Tetragonal LiMg2AlO4 from first principles

LiMg2AlO4 was modelled from LiZn2AlO4 (I-42m) by replacing Zn by Mg.

We optimised the atoms and lattice with plane-wave r2SCAN in our DFT code, keeping the symmetry. We then ran the hybrid HSE06 (our DFT code) and RPA@r2SCAN (VASP) on the result. For comparison we relaxed it with PBEsol (our DFT code).

Computing times, on virtual CPUs of a shared Intel Xeon server
Method | k-points | One run
r2SCAN (our DFT code) | 8×8×8 | 63 s on 1 CPU
PBEsol (our DFT code) | 8×8×8 | 48 s on 1 CPU
r2SCAN+D3(BJ)-ATM (our DFT code) | 8×8×8 | 1.8 min on 1 CPU
TASK (VASP) | 8×8×8 | not given
HSE06 (our DFT code) | 5×5×5 | 81 s on 1 CPU
DD-r2SCANH (our DFT code) | 5×5×5 | 92 s on 2 CPUs
RPA@r2SCAN (VASP) | n/a | not given
HSE06+BSE (VASP) | 7×7×7 | not given
One run is the wall time to compute the 8-atom cell from scratch, at fixed geometry with those k-points, plus any analysis of its bands, orbitals and charges, which differs between methods. One run of DD-r2SCANH (our DFT code) leaves out the run for its permittivity. The time of a method with +BSE in its name includes its semilocal bands and screening, but not the run whose gap it borrows. The RPA's time for a cell covers about twenty starts of its program, on the primitive cell and several k-meshes, which count as one run.

The RPA's numerical error is about 5 meV per atom in a crystal with a clear gap and 15 in one without, or at times three times that, so it doesn't resolve smaller differences.

data_LiMg2AlO4
_symmetry_space_group_name_H-M 'I-42m'
_symmetry_Int_Tables_number 121
_cell_length_a 4.523
_cell_length_b 4.523
_cell_length_c 8.63
_cell_angle_alpha 90
_cell_angle_beta 90
_cell_angle_gamma 90
loop_
_atom_site_label
_atom_site_fract_x
_atom_site_fract_y
_atom_site_fract_z
Li1 0 0 0
O1 0.2742 0.2742 0.1194
Al1 0 0 0.5
Mg1 0 0.5 0.25

Li has 4 O at 2.03 Å; Mg has 4 O at 1.96 Å; Al has 4 O at 1.77 Å.

Property | Method and value
Band gap (eV) | r2SCAN gives 4.93, HSE06 gives 5.93, PBEsol gives 4.08
Formation energy (eV/atom) | r2SCAN gives −2.881, PBEsol gives −2.679, RPA@r2SCAN gives −2.962
Volume per atom (Å³) | r2SCAN gives 11.03, PBEsol gives 11.10
Mean static permittivity | r2SCAN gives 5.9, PBEsol gives 6.3
Bulk modulus (GPa) | PBEsol gives 108
Harmonic-mean electron mass (m_e) | r2SCAN gives 0.412, PBEsol gives 0.391

In r2SCAN the gap is indirect; the valence edge is mainly O p; the conduction edge is mainly O s, Mg s and Li s. The hybrid DD-r2SCANH in our DFT code disagrees on the band gap, giving 8.10 eV. Excitons were added by the Bethe-Salpeter equation (HSE06+BSE, in VASP), on r2SCAN bands moved rigidly to the gap of HSE06. In tests, such excitons' binding energies lay 10 to 90% above those of published calculations. The ions are held still. In a polar crystal their screening weakens the real binding, at times severalfold if it is well under 1 eV. The equation's k-mesh and limited bands can put its refractive index 5% off, or 10% near the absorption edge. HSE06's gap is often 1 to 3 eV too narrow in a wide-gap crystal, and about 1 eV in a thin film, which puts the excitons too low by as much, and an index up to 15% too high. In HSE06+BSE, the lowest direct exciton's binding energy is 0.80 eV, the lowest bright exciton's energy is 5.34 eV and the mean refractive index at 589 nm is 1.73. The binding energy counts from the smallest direct gap, and that exciton is bright. The cohesive energies that follow leave out zero-point motion and spin-orbit coupling. Auxiliary-field quantum Monte Carlo (AFQMC, in our DFT code with VASP) gives a cohesive energy of 5.36 ± 0.05 eV/atom at the r2SCAN geometry, while PBEsol gives 5.48, r2SCAN gives 5.37, Hartree-Fock gives 3.79 and the RPA on Hartree-Fock's orbitals gives 5.07.

At 0 K, r2SCAN finds no imaginary vibration at the zone centre.